Relaxed structures: SrSbAsO6

Shear strain was applied to SrSbAsO6 between [1-100] and [0001]. The strain is the decrease of the right angle between them, in hundredths of a radian. Only the atoms relaxed in the strained cells.

SrSbAsO6 (P312), relaxed in PBEsol (VASP):
{"group": "P312", "cell": {"a": 5.11, "c": 5.399}, "sites": [["As", "1b", 0, 0, 0.5], ["O", "6l", 0.3132, 0.0356, 0.2997], ["Sb", "1f", "2/3", "1/3", 0.5], ["Sr", "1c", "1/3", "2/3", 0]]}

SrSbAsO6 (P312), +1.5% shear strain between [1-100] and [0001], relaxed in r2SCAN (VASP):
9
Lattice="4.4094 0.0334 -2.5458 -4.4094 -0.0334 -2.5458 0.0403 5.4259 0" pbc="T T T"
O 1.644 3.793 -4.046
O 2.716 1.665 -3.435
O 0.117 1.644 -3.159
Sb -1.45 2.702 -2.547
As 1.49 2.724 -2.545
O 0.102 3.783 -1.932
O 2.706 3.804 -1.658
O 1.655 1.655 -1.043
Sr 0 0 -0.001

SrSbAsO6 (P312), +1.5% shear strain between [1-100] and [0001], relaxed in PBEsol (VASP):
9
Lattice="4.4255 0.0332 -2.5551 -4.4255 -0.0332 -2.5551 0.0405 5.3986 0" pbc="T T T"
O 1.648 3.792 -4.063
O 2.729 1.64 -3.448
O 0.116 1.619 -3.174
Sb -1.455 2.688 -2.556
As 1.495 2.71 -2.554
O 0.102 3.781 -1.937
O 2.719 3.802 -1.665
O 1.658 1.629 -1.044
Sr 0 0 -0.001

SrSbAsO6 (P312), +3% shear strain between [1-100] and [0001], relaxed in r2SCAN (VASP):
9
Lattice="4.4094 0.0667 -2.5458 -4.4094 -0.0667 -2.5458 0.0807 5.4259 0" pbc="T T T"
O 1.659 3.804 -4.044
O 2.74 1.687 -3.437
O 0.144 1.645 -3.16
Sb -1.429 2.691 -2.548
As 1.51 2.735 -2.543
O 0.115 3.783 -1.932
O 2.72 3.825 -1.658
O 1.681 1.666 -1.042
Sr 0.001 0 -0.001

SrSbAsO6 (P312), +3% shear strain between [1-100] and [0001], relaxed in PBEsol (VASP):
9
Lattice="4.4255 0.0664 -2.5551 -4.4255 -0.0664 -2.5551 0.081 5.3986 0" pbc="T T T"
O 1.664 3.803 -4.061
O 2.753 1.661 -3.449
O 0.144 1.62 -3.174
Sb -1.435 2.677 -2.558
As 1.515 2.721 -2.552
O 0.115 3.782 -1.937
O 2.734 3.823 -1.665
O 1.684 1.641 -1.043
Sr 0.001 0 -0.001

SrSbAsO6 (P312), +4.5% shear strain between [1-100] and [0001], relaxed in r2SCAN (VASP):
9
Lattice="4.4094 0.1001 -2.5458 -4.4094 -0.1001 -2.5458 0.121 5.4259 0" pbc="T T T"
O 1.674 3.815 -4.042
O 2.764 1.708 -3.439
O 0.171 1.646 -3.16
Sb -1.409 2.68 -2.549
As 1.53 2.746 -2.542
O 0.128 3.784 -1.932
O 2.734 3.847 -1.658
O 1.708 1.677 -1.041
Sr 0.003 0.001 -0.002

SrSbAsO6 (P312), +4.5% shear strain between [1-100] and [0001], relaxed in PBEsol (VASP):
9
Lattice="4.4255 0.0996 -2.5551 -4.4255 -0.0996 -2.5551 0.1215 5.3986 0" pbc="T T T"
O 1.68 3.814 -4.058
O 2.776 1.682 -3.451
O 0.171 1.621 -3.175
Sb -1.414 2.666 -2.559
As 1.535 2.732 -2.551
O 0.128 3.782 -1.936
O 2.747 3.845 -1.665
O 1.711 1.652 -1.042
Sr 0.003 0 -0.003
